Relaxed structures: K2PtC2

In K2PtC2, every K atom was replaced by Na, Rb or Cs. Each began in the structure of K2PtC2, and the atoms and the lattice relaxed within its symmetry.

K2PtC2 (P-3m1), relaxed in TPSS (VASP):
{"group": "P-3m1", "cell": {"a": 5.21, "c": 5.228}, "sites": [["C", "2c", 0, 0, 0.1219], ["K", "2d", "1/3", "2/3", 0.7743], ["Pt", "1b", 0, 0, 0.5]]}

Na2PtC2 (P-3m1), relaxed in TPSS (VASP):
{"group": "P-3m1", "cell": {"a": 4.544, "c": 5.21}, "sites": [["C", "2c", 0, 0, 0.1221], ["Na", "2d", "1/3", "2/3", 0.7722], ["Pt", "1b", 0, 0, 0.5]]}

Rb2PtC2 (P-3m1), relaxed in TPSS (VASP):
{"group": "P-3m1", "cell": {"a": 5.468, "c": 5.235}, "sites": [["C", "2c", 0, 0, 0.1217], ["Pt", "1b", 0, 0, 0.5], ["Rb", "2d", "1/3", "2/3", 0.7742]]}

Cs2PtC2 (P-3m1), relaxed in TPSS (VASP):
{"group": "P-3m1", "cell": {"a": 5.73, "c": 5.246}, "sites": [["C", "2c", 0, 0, 0.1214], ["Cs", "2d", "1/3", "2/3", 0.7698], ["Pt", "1b", 0, 0, 0.5]]}

Rb2PtC2 (P-3m1), held on the lattice of K2PtC2, relaxed in TPSS (VASP):
{"group": "P-3m1", "cell": {"a": 5.211, "c": 5.228}, "sites": [["C", "2c", 0, 0, 0.1214], ["Pt", "1b", 0, 0, 0.5], ["Rb", "2d", "1/3", "2/3", 0.78]]}
